Relaxed structures: LuPb2AsO6

In LuPb2AsO6, every Lu atom was replaced by Sc or Dy. Each began in the structure of LuPb2AsO6, and the atoms and the lattice relaxed within its symmetry.

LuPb2AsO6 (P4/mmm), unstable to distortion according to a learned potential, relaxed in PBEsol (VASP):
{"group": "P4/mmm", "cell": {"a": 4.135, "c": 7.819}, "sites": [["As", "1a", 0, 0, 0], ["Lu", "1b", 0, 0, 0.5], ["O", "2e", 0, 0.5, 0.5], ["O", "2f", 0, 0.5, 0], ["O", "2g", 0, 0, 0.2222], ["Pb", "2h", 0.5, 0.5, 0.2541]]}

ScPb2AsO6 (P4/mmm), held on the lattice of LuPb2AsO6, relaxed in PBEsol (VASP):
{"group": "P4/mmm", "cell": {"a": 4.135, "c": 7.819}, "sites": [["As", "1a", 0, 0, 0], ["O", "2e", 0, 0.5, 0.5], ["O", "2f", 0, 0.5, 0], ["O", "2g", 0, 0, 0.2239], ["Pb", "2h", 0.5, 0.5, 0.2601], ["Sc", "1b", 0, 0, 0.5]]}
